Monoclinic Pb4Sn2S3Se3 from first principles

The starting structure is that of PbSe (Fm-3m), with 1/3 of the Pb replaced by Sn and 1/2 of the Se replaced by S in one ordered arrangement.

Method
Our DFT code relaxed the cell in HSE06, with our DFT code's soft PAW datasets, plane waves to 420 eV, Gaussian smearing of 0.02 eV. That geometry also served for the hybrid HSE12s+SOC (our DFT code). A copy was also relaxed with r2SCAN (our DFT code).

Computing times, on virtual CPUs of a shared AMD EPYC server
Method | k-points | One run
HSE06 (our DFT code) | 6×3×6 | 1.7 min on 8 CPUs
r2SCAN (our DFT code) | 6×3×6 | 2 min on 1 CPU
r2SCAN+rVV10 (our DFT code) | 6×3×6 | 69 s on 1 CPU
TASK (GPAW) | 6×3×6 | not given
HSE12s+SOC (our DFT code) | 4×2×4 | 5.5 min on 8 CPUs
One run is the wall time to compute the 12-atom cell from scratch, at fixed geometry with those k-points, plus any analysis of its bands, orbitals and charges, which differs between methods.

The formation energy's elemental references include the S8 molecule. HSE12s is a refit of the screened hybrid HSE06, with more exact exchange of half the range.

Structure
{"space_group": "C2/m (No. 12)", "abc_angstrom": [18.572, 4.251, 8.54], "angles": [90, 103.32, 90], "sites": [["S", "4i", 0.166, 0, 0.819], ["S", "2d", 0, 0.5, 0.5], ["Se", "4i", 0.1698, 0, 0.3335], ["Se", "2b", 0, 0.5, 0], ["Sn", "4i", 0.3352, 0, 0.4054], ["Pb", "4i", 0.0009, 0, 0.7424], ["Pb", "4i", 0.6693, 0, 0.0851]]}

Sn has 3 S at 2.86 to 2.98 and 3 Se at 2.99 to 3.10 Å; Pb has 3 S at 2.96 to 3.10 and 3 Se at 3.00 to 3.09 Å.

Properties
Property | Method and value
Band gap (eV) | HSE06 gives 0.38, r2SCAN gives 0.24, HSE12s+SOC gives 0.00
Formation energy (eV/atom) | HSE06 gives −0.510, r2SCAN gives −0.587
Volume per atom (Å³) | HSE06 gives 27.34, r2SCAN gives 27.35

TASK in the program GPAW disagrees on the band gap, giving 0.82 eV.

Stability
At 0 K, the machine-learned potential MACE-MPA-0 finds a vibration that is very soft or unstable.